Relaxed structures: Ba3WO6

Biaxial strain was applied to Ba3WO6 in the (0001) plane. Positive strain is tensile. Indices refer to the conventional cell of the ordered crystal (R-3). The atoms and the rest of the lattice relaxed, so that the only stress is the imposed one.

Ba3WO6 (R-3), -0.8% biaxial strain in the (0001) plane, relaxed in r2SCAN (VASP):
{"group": "R-3", "cell": {"a": 10.24, "c": 12.156}, "sites": [["Ba", "18f", 0.0393, 0.2681, 0.7093], ["O", "18f", 0.0204, 0.1678, 0.911], ["O", "18f", 0.0254, 0.1647, 0.4061], ["W", "3a", 0, 0, 0], ["W", "3b", 0, 0, 0.5]]}

Ba3WO6 (R-3), -0.8% biaxial strain in the (0001) plane, relaxed in PBEsol (VASP):
{"group": "R-3", "cell": {"a": 10.158, "c": 12.067}, "sites": [["Ba", "18f", 0.0398, 0.2681, 0.7088], ["O", "18f", 0.0215, 0.1696, 0.9107], ["O", "18f", 0.0256, 0.1658, 0.4053], ["W", "3a", 0, 0, 0], ["W", "3b", 0, 0, 0.5]]}

Ba3WO6 (R-3), +0.8% biaxial strain in the (0001) plane, relaxed in r2SCAN (VASP):
{"group": "R-3", "cell": {"a": 10.405, "c": 11.916}, "sites": [["Ba", "18f", 0.0391, 0.2699, 0.7059], ["O", "18f", 0.0239, 0.1628, 0.4051], ["O", "18f", 0.0253, 0.1679, 0.9096], ["W", "3a", 0, 0, 0], ["W", "3b", 0, 0, 0.5]]}

Ba3WO6 (R-3), +0.8% biaxial strain in the (0001) plane, relaxed in PBEsol (VASP):
{"group": "R-3", "cell": {"a": 10.321, "c": 11.828}, "sites": [["Ba", "18f", 0.0397, 0.27, 0.7053], ["O", "18f", 0.0242, 0.1639, 0.4043], ["O", "18f", 0.0263, 0.1697, 0.9093], ["W", "3a", 0, 0, 0], ["W", "3b", 0, 0, 0.5]]}

Ba3WO6 (R-3), +1.6% biaxial strain in the (0001) plane, relaxed in r2SCAN (VASP):
{"group": "R-3", "cell": {"a": 10.487, "c": 11.797}, "sites": [["Ba", "18f", 0.0392, 0.2706, 0.7041], ["O", "18f", 0.0234, 0.1619, 0.4046], ["O", "18f", 0.0273, 0.1678, 0.9089], ["W", "3a", 0, 0, 0], ["W", "3b", 0, 0, 0.5]]}

Ba3WO6 (R-3), +1.6% biaxial strain in the (0001) plane, relaxed in PBEsol (VASP):
{"group": "R-3", "cell": {"a": 10.403, "c": 11.709}, "sites": [["Ba", "18f", 0.0399, 0.2707, 0.7035], ["O", "18f", 0.0237, 0.1631, 0.4038], ["O", "18f", 0.0283, 0.1695, 0.9086], ["W", "3a", 0, 0, 0], ["W", "3b", 0, 0, 0.5]]}

Ba3WO6 (R-3), +1.6% biaxial strain in the (0001) plane, other dimensions held, relaxed in r2SCAN (VASP):
{"group": "R-3", "cell": {"a": 10.487, "c": 12.037}, "sites": [["Ba", "18f", 0.0394, 0.2691, 0.7058], ["O", "18f", 0.0237, 0.1619, 0.4057], ["O", "18f", 0.0274, 0.168, 0.9103], ["W", "3a", 0, 0, 0], ["W", "3b", 0, 0, 0.5]]}

Ba3WO6 (R-3), +1.6% biaxial strain in the (0001) plane, other dimensions held, relaxed in PBEsol (VASP):
{"group": "R-3", "cell": {"a": 10.403, "c": 11.947}, "sites": [["Ba", "18f", 0.04, 0.2692, 0.7053], ["O", "18f", 0.024, 0.1629, 0.4048], ["O", "18f", 0.0284, 0.1697, 0.9099], ["W", "3a", 0, 0, 0], ["W", "3b", 0, 0, 0.5]]}
